Relaxed structures: CaMgAsO4F

In CaMgAsO4F, every Ca atom was replaced by Zn, Ba or Pb. Each began in the structure of CaMgAsO4F, and the atoms and the lattice relaxed within its symmetry.

CaMgAsO4F (C2/c), relaxed in HSE06 (VASP):
{"group": "C2/c", "cell": {"a": 6.728, "b": 8.962, "c": 7.124, "beta": 113.57}, "sites": [["As", "4e", 0, 0.3213, 0.75], ["Ca", "4e", 0, 0.3315, 0.25], ["F", "4e", 0, 0.0806, 0.25], ["Mg", "4a", 0, 0, 0], ["O", "8f", 0.1119, 0.2152, 0.6204], ["O", "8f", 0.1796, 0.4384, 0.9204]]}

CaMgAsO4F (C2/c), relaxed in PBEsol (Quantum ESPRESSO):
{"group": "C2/c", "cell": {"a": 6.722, "b": 8.964, "c": 7.082, "beta": 113.54}, "sites": [["As", "4e", 0, 0.3218, 0.75], ["Ca", "4e", 0, 0.3322, 0.25], ["F", "4e", 0, 0.0833, 0.25], ["Mg", "4a", 0, 0, 0], ["O", "8f", 0.1155, 0.2145, 0.6186], ["O", "8f", 0.1797, 0.4408, 0.9267]]}

ZnMgAsO4F (C2/c), unstable to distortion according to a learned potential, relaxed in PBEsol (Quantum ESPRESSO):
{"group": "C2/c", "cell": {"a": 6.164, "b": 8.66, "c": 7.317, "beta": 111.93}, "sites": [["As", "4e", 0, 0.3113, 0.75], ["F", "4e", 0, 0.0989, 0.25], ["Mg", "4a", 0, 0, 0], ["O", "8f", 0.1578, 0.1923, 0.6553], ["O", "8f", 0.1632, 0.4342, 0.9321], ["Zn", "4e", 0, 0.3465, 0.25]]}

ZnMgAsO4F (C2/c), unstable to distortion according to a learned potential, relaxed in r2SCAN (VASP):
{"group": "C2/c", "cell": {"a": 6.174, "b": 8.619, "c": 7.271, "beta": 112.29}, "sites": [["As", "4e", 0, 0.3119, 0.75], ["F", "4e", 0, 0.0981, 0.25], ["Mg", "4a", 0, 0, 0], ["O", "8f", 0.1541, 0.1948, 0.6543], ["O", "8f", 0.1649, 0.4342, 0.9299], ["Zn", "4e", 0, 0.3452, 0.25]]}

BaMgAsO4F (C2/c), relaxed in PBEsol (Quantum ESPRESSO):
{"group": "C2/c", "cell": {"a": 7.078, "b": 9.467, "c": 7.282, "beta": 111.75}, "sites": [["As", "4e", 0, 0.3059, 0.75], ["Ba", "4e", 0, 0.3383, 0.25], ["F", "4e", 0, 0.0636, 0.25], ["Mg", "4a", 0, 0, 0], ["O", "8f", 0.0998, 0.2025, 0.6123], ["O", "8f", 0.1805, 0.4146, 0.9138]]}

BaMgAsO4F (C2/c), relaxed in r2SCAN (VASP):
{"group": "C2/c", "cell": {"a": 7.06, "b": 9.445, "c": 7.277, "beta": 111.76}, "sites": [["As", "4e", 0, 0.3049, 0.75], ["Ba", "4e", 0, 0.3378, 0.25], ["F", "4e", 0, 0.0621, 0.25], ["Mg", "4a", 0, 0, 0], ["O", "8f", 0.0977, 0.2021, 0.6134], ["O", "8f", 0.1806, 0.4125, 0.9103]]}

PbMgAsO4F (C2/c), relaxed in PBEsol (Quantum ESPRESSO):
{"group": "C2/c", "cell": {"a": 6.927, "b": 9.278, "c": 7.225, "beta": 113.33}, "sites": [["As", "4e", 0, 0.3151, 0.75], ["F", "4e", 0, 0.0689, 0.25], ["Mg", "4a", 0, 0, 0], ["O", "8f", 0.1041, 0.2097, 0.6141], ["O", "8f", 0.1844, 0.4264, 0.9201], ["Pb", "4e", 0, 0.3341, 0.25]]}

PbMgAsO4F (C2/c), relaxed in r2SCAN (VASP):
{"group": "C2/c", "cell": {"a": 6.911, "b": 9.262, "c": 7.222, "beta": 113.27}, "sites": [["As", "4e", 0, 0.314, 0.75], ["F", "4e", 0, 0.0672, 0.25], ["Mg", "4a", 0, 0, 0], ["O", "8f", 0.1017, 0.2093, 0.615], ["O", "8f", 0.1847, 0.4238, 0.9162], ["Pb", "4e", 0, 0.3335, 0.25]]}

PbMgAsO4F (C2/c), held on the lattice of CaMgAsO4F, relaxed in HSE06 (VASP):
{"group": "C2/c", "cell": {"a": 6.731, "b": 8.963, "c": 7.126, "beta": 113.58}, "sites": [["As", "4e", 0, 0.3121, 0.75], ["F", "4e", 0, 0.0673, 0.25], ["Mg", "4a", 0, 0, 0], ["O", "8f", 0.106, 0.2082, 0.6153], ["O", "8f", 0.1862, 0.4224, 0.9236], ["Pb", "4e", 0, 0.3353, 0.25]]}

PbMgAsO4F (C2/c), held on the lattice of CaMgAsO4F, relaxed in PBEsol (Quantum ESPRESSO):
{"group": "C2/c", "cell": {"a": 6.722, "b": 8.964, "c": 7.082, "beta": 113.54}, "sites": [["As", "4e", 0, 0.3127, 0.75], ["F", "4e", 0, 0.0693, 0.25], ["Mg", "4a", 0, 0, 0], ["O", "8f", 0.1091, 0.2078, 0.6128], ["O", "8f", 0.1871, 0.4236, 0.9315], ["Pb", "4e", 0, 0.3364, 0.25]]}

PbMgAsO4F (C2/c), held on the lattice of CaMgAsO4F, relaxed in r2SCAN (VASP):
{"group": "C2/c", "cell": {"a": 6.705, "b": 8.958, "c": 7.064, "beta": 113.46}, "sites": [["As", "4e", 0, 0.3118, 0.75], ["F", "4e", 0, 0.0678, 0.25], ["Mg", "4a", 0, 0, 0], ["O", "8f", 0.1067, 0.2074, 0.6138], ["O", "8f", 0.1874, 0.4216, 0.9273], ["Pb", "4e", 0, 0.3359, 0.25]]}
